Trigonal Fe2PF from first principles

This crystal was modelled from Co2PF (R-3m; itself made from MnO by substitution) by replacing Co by Fe.

PBEsol: plane-wave DFT (VASP), gave the structure

Computing times, on virtual CPUs of a shared server
Method | k-points | One run
PBEsol (VASP) | 15×15×15 | 5.1 min on 12 CPUs
One run is the wall time to compute the 4-atom cell from scratch, at fixed geometry with those k-points, plus any analysis of its bands, orbitals and charges, which differs between methods.

The cell's proportions changed by 61% as it relaxed. A machine-learned potential finds that this structure, once disturbed, distorts and gains at least 132 meV per atom. The density of states is a broadened average over interpolated bands, and can be 20% or more from the value at the Fermi level itself. The formation energy's elemental references include orthorhombic P. The Fermi velocity is from interpolated bands, which at times puts it 10 to 20% too low. Bulk Fe2PF was computed with parallel spins. At its relaxed geometry under PBEsol, one antiparallel start ends about 160 meV per magnetic atom higher, and no other order was tried. A review of the runs doubts the volume per atom, formation energy, spin moment per atom, density of states and mean Fermi velocity, as the cell's symmetry or starting geometry may have kept it from a lower structure.

The crystal is trigonal (R-3m). Its primitive cell in POSCAR format:
Fe2PF
1.0
-3.32 0 0
1.66 -2.8752 0
1.66 0.9584 5.0031
F P Fe
1 1 2
Direct
0 0 0
0 0.5 0.5
0.4624 0.2312 0.6935
0.5376 0.7688 0.3065

Property | PBEsol
Formation energy (eV/atom) | −0.473
Spin moment per atom (μB) | 0.65
Volume per atom (Å³) | 11.94
Density of states at E_F (states/eV per atom) | 0.99
Mean Fermi velocity (10⁵ m/s) | 1.5

It has no band gap in PBEsol, and the states at the Fermi level are mainly Fe d. In Quantum ESPRESSO, PBEsol gives a spin moment per atom of 0.73 μB. The machine-learned potential SevenNet-0 has no result, as it relaxes the parent to another structure.